Relaxed structures: MoPtPd

Films of MoPtPd were cut with (010) or (110) faces. Each has the bulk's composition, and bare surfaces. Indices refer to the conventional cell of the ordered crystal (Imm2). The in-plane lattice was held at the bulk's, and all atoms relaxed.

The (010) surface of MoPtPd (Imm2), 9.8 Å film, relaxed in r2SCAN:
15
Lattice="8.2524 0 0 0 2.7568 0 0 0 20.8417" pbc="T T F"
Pd 6.815 1.378 6.436
Pt 1.436 1.378 6.527
Mo 4.074 1.378 6.616
Pt 5.486 0 8.441
Mo 8.241 0 8.394
Pd 2.766 0 8.512
Pt 1.303 1.378 10.421
Mo 4.152 1.378 10.421
Pd 6.886 1.378 10.421
Pd 2.766 0 12.329
Pt 5.486 0 12.401
Mo 8.241 0 12.448
Mo 4.074 1.378 14.226
Pt 1.436 1.378 14.315
Pd 6.815 1.378 14.406

The (010) surface of MoPtPd (Imm2), 9.8 Å film, relaxed in PBEsol:
15
Lattice="8.2057 0 0 0 2.7415 0 0 0 20.8417" pbc="T T F"
Pd 6.783 1.371 6.481
Pt 1.42 1.371 6.555
Mo 4.055 1.371 6.632
Mo 8.195 0 8.412
Pd 2.749 0 8.516
Pt 5.451 0 8.457
Pt 1.302 1.371 10.421
Mo 4.122 1.371 10.421
Pd 6.85 1.371 10.421
Pd 2.749 0 12.325
Pt 5.451 0 12.385
Mo 8.195 0 12.43
Mo 4.055 1.371 14.21
Pt 1.42 1.371 14.287
Pd 6.783 1.371 14.361

The (110) surface of MoPtPd (Imm2), 11.2 Å film, relaxed in r2SCAN:
15
Lattice="4.776 0.0005 0 -2.3541 4.1556 0 0 0 21.9808" pbc="T T F"
Pd -0.738 1.47 6.398
Pt 1.653 0.092 6.494
Mo 1.632 2.796 6.607
Mo 0.858 1.499 8.632
Pt -1.553 2.874 8.732
Pd 3.245 0.105 8.755
Mo 0.031 0.073 10.99
Pt 2.391 1.481 10.99
Pd 0.052 2.844 10.99
Pt 1.588 0.07 13.249
Pd -0.767 1.416 13.226
Mo 1.62 2.806 13.348
Mo 0.873 1.493 15.374
Pt -1.541 2.807 15.487
Pd 3.212 0.053 15.583

The (110) surface of MoPtPd (Imm2), 11.2 Å film, relaxed in PBEsol:
15
Lattice="4.7486 -0.0001 0 -2.3411 4.1314 0 0 0 21.9808" pbc="T T F"
Pd -0.741 1.451 6.446
Pt 1.632 0.082 6.525
Mo 1.623 2.781 6.621
Mo 0.837 1.464 8.669
Pt -1.555 2.843 8.747
Pd 3.218 0.084 8.762
Mo 0.031 0.072 10.99
Pt 2.383 1.469 10.99
Pd 0.055 2.825 10.99
Pt 1.587 0.086 13.234
Pd -0.749 1.425 13.219
Mo 1.624 2.816 13.312
Mo 0.866 1.482 15.36
Pd 3.2 0.064 15.535
Pt -1.529 2.806 15.455
